Relaxed structures: ZrTi2TaN4

In ZrTi2TaN4, one Ta atom in 4 was replaced by V, Sb or Bi. All runs used one cell of 32 atoms, in which the atoms and the lattice relaxed.

ZrTi2TaN4 (P2/m), relaxed in r2SCAN+D3(BJ):
{"group": "P2/m", "cell": {"a": 5.325, "b": 3.076, "c": 5.334, "beta": 109.49}, "sites": [["N", "2m", 0.2531, 0, 0.7393], ["N", "2n", 0.2614, 0.5, 0.2649], ["Ta", "1e", 0.5, 0.5, 0], ["Ti", "1f", 0, 0.5, 0.5], ["Ti", "1g", 0.5, 0, 0.5], ["Zr", "1a", 0, 0, 0]]}

ZrTi2TaN4 (P2/m), relaxed in HSEsol:
{"group": "P2/m", "cell": {"a": 5.274, "b": 3.051, "c": 5.301, "beta": 109.46}, "sites": [["N", "2m", 0.2515, 0, 0.7367], ["N", "2n", 0.2612, 0.5, 0.2672], ["Ta", "1e", 0.5, 0.5, 0], ["Ti", "1f", 0, 0.5, 0.5], ["Ti", "1g", 0.5, 0, 0.5], ["Zr", "1a", 0, 0, 0]]}

V substituting for Ta in ZrTi2TaN4 (P2/m), 1 in 4, spin-polarized, relaxed in r2SCAN:
{"group": "C2/m", "cell": {"a": 10.658, "b": 12.322, "c": 6.166, "beta": 125.12}, "sites": [["N", "4i", 0.2488, 0.5, 0.737], ["N", "4i", 0.2497, 0.5, 0.2622], ["N", "8j", 0.0064, 0.1243, 0.2594], ["N", "8j", 0.0067, 0.3752, 0.2593], ["N", "8j", 0.2471, 0.2502, 0.7341], ["Ta", "2a", 0, 0, 0], ["Ta", "4g", 0, 0.251, 0], ["Ti", "2c", 0, 0, 0.5], ["Ti", "2d", 0, 0.5, 0.5], ["Ti", "4h", 0, 0.2459, 0.5], ["Ti", "8j", 0.2485, 0.3749, 0.4975], ["V", "2b", 0, 0.5, 0], ["Zr", "8j", 0.2479, 0.3749, 0.9997]]}

V substituting for Ta in ZrTi2TaN4 (P2/m), 1 in 4, spin-polarized, relaxed in PBEsol:
{"group": "C2/m", "cell": {"a": 10.58, "b": 12.224, "c": 6.119, "beta": 125.16}, "sites": [["N", "4i", 0.2481, 0.5, 0.7352], ["N", "4i", 0.2492, 0.5, 0.2625], ["N", "8j", 0.0065, 0.1253, 0.2582], ["N", "8j", 0.007, 0.3767, 0.2602], ["N", "8j", 0.2478, 0.2507, 0.7345], ["Ta", "2a", 0, 0, 0], ["Ta", "4g", 0, 0.2539, 0], ["Ti", "2c", 0, 0, 0.5], ["Ti", "2d", 0, 0.5, 0.5], ["Ti", "4h", 0, 0.2457, 0.5], ["Ti", "8j", 0.2469, 0.376, 0.494], ["V", "2b", 0, 0.5, 0], ["Zr", "8j", 0.2472, 0.3757, 0.9996]]}

V substituting for Ta in ZrTi2TaN4 (P2/m), 1 in 4, spin-polarized, relaxed in r2SCAN+D3(BJ):
{"group": "C2/m", "cell": {"a": 10.613, "b": 12.272, "c": 6.142, "beta": 125.11}, "sites": [["N", "4i", 0.2485, 0.5, 0.7364], ["N", "4i", 0.2496, 0.5, 0.2623], ["N", "8j", 0.0066, 0.1243, 0.2602], ["N", "8j", 0.0067, 0.3754, 0.2595], ["N", "8j", 0.247, 0.2502, 0.7336], ["Ta", "2a", 0, 0, 0], ["Ta", "4g", 0, 0.2509, 0], ["Ti", "2c", 0, 0, 0.5], ["Ti", "2d", 0, 0.5, 0.5], ["Ti", "4h", 0, 0.2461, 0.5], ["Ti", "8j", 0.2485, 0.375, 0.4976], ["V", "2b", 0, 0.5, 0], ["Zr", "8j", 0.248, 0.375, 0.9997]]}

V substituting for Ta in ZrTi2TaN4 (P2/m), 1 in 4, spin-polarized, relaxed in HSEsol:
{"group": "C2/m", "cell": {"a": 10.517, "b": 12.164, "c": 6.105, "beta": 124.99}, "sites": [["N", "4i", 0.2472, 0.5, 0.7343], ["N", "4i", 0.2491, 0, 0.7355], ["N", "8j", 0.0071, 0.124, 0.2633], ["N", "8j", 0.0071, 0.3752, 0.2625], ["N", "8j", 0.2452, 0.2501, 0.7309], ["Ta", "2a", 0, 0, 0], ["Ta", "4g", 0, 0.2502, 0], ["Ti", "2c", 0, 0, 0.5], ["Ti", "2d", 0, 0.5, 0.5], ["Ti", "4h", 0, 0.2454, 0.5], ["Ti", "8j", 0.249, 0.3743, 0.4987], ["V", "2b", 0, 0.5, 0], ["Zr", "8j", 0.2483, 0.3746, 0.9998]]}

V substituting for Ta in ZrTi2TaN4 (P2/m), 1 in 4, spin-polarized, relaxed in HSE06:
{"group": "C2/m", "cell": {"a": 10.585, "b": 12.25, "c": 6.14, "beta": 125.0}, "sites": [["N", "4i", 0.2476, 0.5, 0.7352], ["N", "4i", 0.249, 0, 0.7359], ["N", "8j", 0.0069, 0.1239, 0.2628], ["N", "8j", 0.0069, 0.3748, 0.2621], ["N", "8j", 0.2452, 0.2501, 0.7313], ["Ta", "2a", 0, 0, 0], ["Ta", "4g", 0, 0.2498, 0], ["Ti", "2c", 0, 0, 0.5], ["Ti", "2d", 0, 0.5, 0.5], ["Ti", "4h", 0, 0.2452, 0.5], ["Ti", "8j", 0.249, 0.3741, 0.4989], ["V", "2b", 0, 0.5, 0], ["Zr", "8j", 0.2483, 0.3745, 0.9996]]}

Sb substituting for Ta in ZrTi2TaN4 (P2/m), 1 in 4, relaxed in r2SCAN:
{"group": "C2/m", "cell": {"a": 10.755, "b": 12.432, "c": 6.239, "beta": 125.26}, "sites": [["N", "4i", 0.2446, 0, 0.7335], ["N", "4i", 0.247, 0.5, 0.7344], ["N", "8j", 0.0064, 0.3701, 0.2604], ["N", "8j", 0.0067, 0.122, 0.2676], ["N", "8j", 0.247, 0.248, 0.7344], ["Sb", "2b", 0, 0.5, 0], ["Ta", "2a", 0, 0, 0], ["Ta", "4g", 0, 0.2405, 0], ["Ti", "2c", 0, 0, 0.5], ["Ti", "2d", 0, 0.5, 0.5], ["Ti", "4h", 0, 0.2475, 0.5], ["Ti", "8j", 0.2441, 0.1279, 0.4871], ["Zr", "8j", 0.2463, 0.1267, 0.0011]]}

Sb substituting for Ta in ZrTi2TaN4 (P2/m), 1 in 4, relaxed in PBEsol:
{"group": "C2/m", "cell": {"a": 10.692, "b": 12.364, "c": 6.19, "beta": 125.26}, "sites": [["N", "4i", 0.2436, 0, 0.7313], ["N", "4i", 0.2477, 0.5, 0.7346], ["N", "8j", 0.0064, 0.1221, 0.2653], ["N", "8j", 0.0069, 0.3697, 0.2628], ["N", "8j", 0.247, 0.2483, 0.7344], ["Sb", "2b", 0, 0.5, 0], ["Ta", "2a", 0, 0, 0], ["Ta", "4g", 0, 0.2422, 0], ["Ti", "2c", 0, 0, 0.5], ["Ti", "2d", 0, 0.5, 0.5], ["Ti", "4h", 0, 0.2464, 0.5], ["Ti", "8j", 0.2447, 0.1278, 0.4885], ["Zr", "8j", 0.2471, 0.1266, 0.0014]]}

Sb substituting for Ta in ZrTi2TaN4 (P2/m), 1 in 4, relaxed in r2SCAN+D3(BJ):
{"group": "C2/m", "cell": {"a": 10.713, "b": 12.378, "c": 6.215, "beta": 125.27}, "sites": [["N", "4i", 0.2453, 0, 0.734], ["N", "4i", 0.2468, 0.5, 0.7338], ["N", "8j", 0.0064, 0.3707, 0.2599], ["N", "8j", 0.0068, 0.122, 0.2681], ["N", "8j", 0.2468, 0.248, 0.734], ["Sb", "2b", 0, 0.5, 0], ["Ta", "2a", 0, 0, 0], ["Ta", "4g", 0, 0.2406, 0], ["Ti", "2c", 0, 0, 0.5], ["Ti", "2d", 0, 0.5, 0.5], ["Ti", "4h", 0, 0.2474, 0.5], ["Ti", "8j", 0.2443, 0.1278, 0.4874], ["Zr", "8j", 0.2463, 0.1267, 0.0012]]}

Sb substituting for Ta in ZrTi2TaN4 (P2/m), 1 in 4, relaxed in HSE06:
{"group": "C2/m", "cell": {"a": 10.688, "b": 12.357, "c": 6.209, "beta": 125.2}, "sites": [["N", "4i", 0.2435, 0, 0.7318], ["N", "4i", 0.246, 0.5, 0.7321], ["N", "8j", 0.0068, 0.3702, 0.2624], ["N", "8j", 0.0068, 0.1219, 0.2697], ["N", "8j", 0.2458, 0.248, 0.7326], ["Sb", "2b", 0, 0.5, 0], ["Ta", "2a", 0, 0, 0], ["Ta", "4g", 0, 0.2406, 0], ["Ti", "2c", 0, 0, 0.5], ["Ti", "2d", 0, 0.5, 0.5], ["Ti", "4h", 0, 0.2473, 0.5], ["Ti", "8j", 0.244, 0.1281, 0.4867], ["Zr", "8j", 0.2462, 0.1268, 0.0013]]}

Bi substituting for Ta in ZrTi2TaN4 (P2/m), 1 in 4, relaxed in r2SCAN:
{"group": "C2/m", "cell": {"a": 10.789, "b": 12.501, "c": 6.254, "beta": 125.19}, "sites": [["Bi", "2b", 0, 0.5, 0], ["N", "4i", 0.2352, 0, 0.725], ["N", "4i", 0.2472, 0.5, 0.734], ["N", "8j", 0.0061, 0.1215, 0.2665], ["N", "8j", 0.0063, 0.3635, 0.2688], ["N", "8j", 0.2471, 0.2477, 0.7351], ["Ta", "2a", 0, 0, 0], ["Ta", "4g", 0, 0.2394, 0], ["Ti", "2c", 0, 0, 0.5], ["Ti", "2d", 0, 0.5, 0.5], ["Ti", "4h", 0, 0.2477, 0.5], ["Ti", "8j", 0.2427, 0.1284, 0.4843], ["Zr", "8j", 0.2461, 0.1266, 0.0018]]}

Bi substituting for Ta in ZrTi2TaN4 (P2/m), 1 in 4, relaxed in PBEsol:
{"group": "C2/m", "cell": {"a": 10.718, "b": 12.419, "c": 6.207, "beta": 125.16}, "sites": [["Bi", "2b", 0, 0.5, 0], ["N", "4i", 0.235, 0, 0.7231], ["N", "4i", 0.2477, 0.5, 0.7345], ["N", "8j", 0.006, 0.1216, 0.2644], ["N", "8j", 0.007, 0.3641, 0.271], ["N", "8j", 0.2471, 0.2479, 0.7348], ["Ta", "2a", 0, 0, 0], ["Ta", "4g", 0, 0.2413, 0], ["Ti", "2c", 0, 0, 0.5], ["Ti", "2d", 0, 0.5, 0.5], ["Ti", "4h", 0, 0.2463, 0.5], ["Ti", "8j", 0.2434, 0.1282, 0.4859], ["Zr", "8j", 0.2468, 0.1266, 0.0017]]}

Bi substituting for Ta in ZrTi2TaN4 (P2/m), 1 in 4, relaxed in r2SCAN+D3(BJ):
{"group": "C2/m", "cell": {"a": 10.743, "b": 12.447, "c": 6.23, "beta": 125.17}, "sites": [["Bi", "2b", 0, 0.5, 0], ["N", "4i", 0.2353, 0, 0.7246], ["N", "4i", 0.247, 0.5, 0.7335], ["N", "8j", 0.0062, 0.1215, 0.2668], ["N", "8j", 0.0066, 0.3638, 0.2694], ["N", "8j", 0.2469, 0.2476, 0.7347], ["Ta", "2a", 0, 0, 0], ["Ta", "4g", 0, 0.2396, 0], ["Ti", "2c", 0, 0, 0.5], ["Ti", "2d", 0, 0.5, 0.5], ["Ti", "4h", 0, 0.2472, 0.5], ["Ti", "8j", 0.243, 0.1283, 0.4849], ["Zr", "8j", 0.2463, 0.1266, 0.0021]]}

Bi substituting for Ta in ZrTi2TaN4 (P2/m), 1 in 4, relaxed in HSE06:
{"group": "C2/m", "cell": {"a": 10.711, "b": 12.419, "c": 6.23, "beta": 125.09}, "sites": [["Bi", "2b", 0, 0.5, 0], ["N", "4i", 0.2346, 0, 0.7233], ["N", "4i", 0.2463, 0.5, 0.7321], ["N", "8j", 0.0064, 0.1215, 0.2693], ["N", "8j", 0.0071, 0.3639, 0.271], ["N", "8j", 0.2457, 0.2477, 0.7328], ["Ta", "2a", 0, 0, 0], ["Ta", "4g", 0, 0.2391, 0], ["Ti", "2c", 0, 0, 0.5], ["Ti", "2d", 0, 0.5, 0.5], ["Ti", "4h", 0, 0.2482, 0.5], ["Ti", "8j", 0.2426, 0.1286, 0.4834], ["Zr", "8j", 0.246, 0.1267, 0.0017]]}
